Computed properties of MgHg3S2Se2 (Cm)

This crystal was modelled from MgCd3S2Se2 (Cm; itself made from CdS by substitution) by replacing Cd by Hg.

Method
Structure relaxed by PBEsol in the program VASP. Also run on that structure: mBJ (VASP). Relaxed separately: the machine-learned potential PET-OMAD-S.

Computing times, on virtual CPUs of a shared server
Method | k-points | One run
PBEsol (VASP) | 7×7×4 | 3.5 min on 2 CPUs
mBJ (VASP) | 7×7×4 | 2.9 min on 4 CPUs
PET-OMAD-S | n/a | under 1 s on 1 CPU
One run is the wall time to compute the 8-atom cell from scratch, at fixed geometry with those k-points, plus any analysis of its bands, orbitals and charges, which differs between methods.

Spin-orbit coupling is left out of the properties listed below, though the crystal holds Hg. The formation energy's elemental references include the S8 molecule.

Structure
data_MgHg3S2Se2
_symmetry_space_group_name_H-M 'Cm'
_symmetry_Int_Tables_number 8
_cell_length_a 13.966
_cell_length_b 4.233
_cell_length_c 7.277
_cell_angle_alpha 90
_cell_angle_beta 100.24
_cell_angle_gamma 90
loop_
_atom_site_label
_atom_site_fract_x
_atom_site_fract_y
_atom_site_fract_z
Mg1 0.2559 0 0.7492
S1 0.4335 0 0.8112
S2 0.9395 0 0.3144
Se1 0.6904 0 0.5732
Se2 0.1867 0 0.0531
Hg1 0.9935 0 0.9962
Hg2 0.7535 0 0.2523
Hg3 0.497 0 0.5004

Mg has 1 S at 2.44 and 3 Se at 2.56 to 2.57 Å.

Stability
At 0 K, PET-OMAD-S finds no imaginary vibration in a supercell of 64 atoms.

Properties
Property | Method and value
Band gap (eV) | PBEsol gives 0.00, mBJ gives 0.99
Formation energy (eV/atom) | PBEsol gives −0.444, PET-OMAD-S gives −0.452
Volume per atom (Å³) | PBEsol gives 26.46, PET-OMAD-S gives 26.28
Bulk modulus (GPa) | PET-OMAD-S gives 52

It has no band gap in PBEsol.